Relaxed structures: In3AlP3As

In In3AlP3As, every P atom was replaced by N or Sb. Each began in the structure of In3AlP3As, and the atoms and the lattice relaxed within its symmetry.

In3AlN3As (R3m), relaxed in PBE (VASP):
{"group": "R3m", "cell": {"a": 7.224, "c": 9.195}, "sites": [["Al", "3a", 0, 0, 0.9674], ["As", "3a", 0, 0, 0.2273], ["In", "9b", 0.1791, 0.3583, 0.3474], ["N", "9b", 0.1817, 0.3633, 0.5877]]}

In3AlSb3As (R3m), relaxed in PBE (VASP):
{"group": "R3m", "cell": {"a": 9.088, "c": 11.083}, "sites": [["Al", "3a", 0, 0, 0.9881], ["As", "3a", 0, 0, 0.7579], ["In", "9b", 0.1714, 0.3427, 0.3375], ["Sb", "9b", 0.0138, 0.5069, 0.7471]]}
